Na6MnO4 (P63mc)

The starting structure is Materials Project mp-19321.

VASP relaxed the atoms and the lattice in PBE+U, with PBE PAW potentials (O, Na_pv, Mn_pv), a 520 eV cutoff, Gaussian smearing of 0.05 eV, U = 3.9 eV on Mn d and 4×4×4 k-points along the computed cell's own vectors. r2SCAN was run once at that geometry, with no U, from the same starting spins. The spins are collinear and spin–orbit coupling is left out, so no moment has an orbital part. An atom's moment is the part within a sphere round it, so the atoms' moments needn't add up to the cell's. In a test, such moments on V to Ni lay typically 0.2 to 0.4 μB from measured ordered moments. In a test, a search of spin orders like the one below ended with antiparallel spins for three in four known antiferromagnets, and with parallel ones for seven in eight ferromagnets.

Computing times, on virtual CPUs of a shared server
Method | k-points | Work | Runs | Total CPU time
PBE+U (VASP) | 4×4×4 | 1 cell of 22 atoms, relaxed | 4 | 38 min
r2SCAN (VASP) | 4×4×4 | 1 cell of 22 atoms, fixed geometry | 1 | 24 min
A total includes any relaxation, mostly from another method's geometry, and further runs for band edges, spin states, other properties or references, whose cells and meshes can differ.

The PBE+U formation energy is against the pure elements, each relaxed by the same method but with no U on Mn. It includes the fitted corrections of Wang et al. (2021) that the Materials Project uses: −0.687 eV for each O and −1.668 eV for each Mn. In a test on known compounds, such values lay typically 0.05 eV per atom from measured enthalpies, and over 0.18 in one case of ten. It doesn't show whether the crystal is stable against other compounds.

The crystal is hexagonal, P63mc (No. 186), with a = 7.769 Å, c = 5.969 Å. These and the sites are of the conventional cell, and the computed one has 22 atoms.

Element | Site | Position | Spin moment in PBE+U (μB) | Spin moment in r2SCAN (μB)
O | 2b | 1/3, 2/3, 0.4038 | 0.04 | 0.07
O | 6c | 0.3740, 0.1870, 0.3641 | 0.04 | 0.06
Na | 6c | 0.0785, 0.5392, 0.1426 | 0.00 | 0.00
Na | 6c | 0.1395, 0.2790, 0.4744 | 0.00 | 0.00
Mn | 2b | 2/3, 1/3, 0.2463 | 4.47 | 4.34

Net spin moment of the 22-atom cell: PBE+U gives 10.00 μB, r2SCAN gives 10.00 μB
Formation energy: PBE+U gives −1.559 eV/atom
Volume: PBE+U gives 14.18 Å³ per atom

In PBE+U the state given has parallel spins, and a gap at the computed k-points. Its spins started with sizes of 5 μB on Mn. The crystal was first relaxed from a start with parallel spins, and one other pattern of signs was then tried at that geometry. The first state is the one given. The other had antiparallel spins that cancel, and lay within 1 meV per atom of Mn of it, above or below. So small a difference leaves the true order open. The relaxation kept the symmetry of the atoms and their starting spins. Any distortions of under 0.02 Å were then averaged out.